Relaxed structures: GeSi5N8

In GeSi5N8, every Si atom was replaced by Sn or Hf. Each began in the structure of GeSi5N8, and the atoms and the lattice relaxed within its symmetry.

GeSn5N8 (Pm), relaxed in PBE:
{"group": "Pm", "cell": {"a": 8.701, "b": 3.409, "c": 8.801, "beta": 119.47}, "sites": [["Ge", "1b", 0.5883, 0.5, 0.8327], ["N", "1a", 0.0079, 0, 0.6696], ["N", "1a", 0.3581, 0, 0.3689], ["N", "1a", 0.6493, 0, 0.9611], ["N", "1a", 0.6706, 0, 0.3279], ["N", "1b", 0.2946, 0.5, 0.0233], ["N", "1b", 0.3464, 0.5, 0.6832], ["N", "1b", 0.6944, 0.5, 0.692], ["N", "1b", 0.9895, 0.5, 0.2889], ["Sn", "1a", 0.4063, 0, 0.1591], ["Sn", "1a", 0.7374, 0, 0.5875], ["Sn", "1a", 0.8399, 0, 0.2291], ["Sn", "1b", 0.1552, 0.5, 0.7551], ["Sn", "1b", 0.2621, 0.5, 0.4217]]}
